MgZn7S6Se2 (P3m1)

The starting structure is that of ZnS (P6_3mc), with 1/4 of the S replaced by Se and 1/8 of the Zn replaced by Mg in one ordered arrangement.

r2SCAN: meta-GGA DFT (VASP), gave the structure
PBEsol: plane-wave DFT (VASP), relaxed for itself
PET-OMat-S: machine-learned potential, relaxed for itself

Computing times, on virtual CPUs of a shared Intel Xeon server
Method | k-points | One run
r2SCAN (VASP) | 8×8×1 | not given
r2SCAN (GPAW) | 8×8×1 | 33 min on 8 CPUs
PBEsol (VASP) | 8×8×1 | not given
r2SCAN+D3(BJ) (GPAW) | 8×8×1 | 39 min on 8 CPUs
HSE06 (VASP) | 4×4×1 | not given
PET-OMat-S | n/a | under 1 s on 1 CPU
One run is the wall time to compute the 16-atom cell from scratch, at fixed geometry with those k-points, plus any analysis of its bands, orbitals and charges, which differs between methods.

The formation energy's elemental references include the S8 molecule.

Property | Method and value
Formation energy (eV/atom) | r2SCAN gives −1.020, PBEsol gives −0.839, PET-OMat-S gives −0.856
Bulk modulus (GPa) | PET-OMat-S gives 63

At 0 K, PBEsol finds no imaginary vibration at the zone centre.

The crystal is trigonal (P3m1). Its primitive cell in extended XYZ format, in Å:
16
Lattice="3.8804 0 0 -1.9402 3.3605 0 0 0 25.3854" pbc="T T T"
Mg 0 0 22.309
S 0 2.24 15.032
S 0 0 24.76
S 1.94 1.12 5.535
S 0 0 8.621
S 1.94 1.12 21.449
S 0 2.24 2.462
Zn 1.94 1.12 19.123
Zn 1.94 1.12 3.198
Zn 0 2.24 0.128
Zn 0 0 6.279
Zn 1.94 1.12 9.356
Zn 0 2.24 12.703
Zn 0 0 15.766
Se 1.94 1.12 11.806
Se 0 0 18.219

Mg has 4 S at 2.40 to 2.45 Å.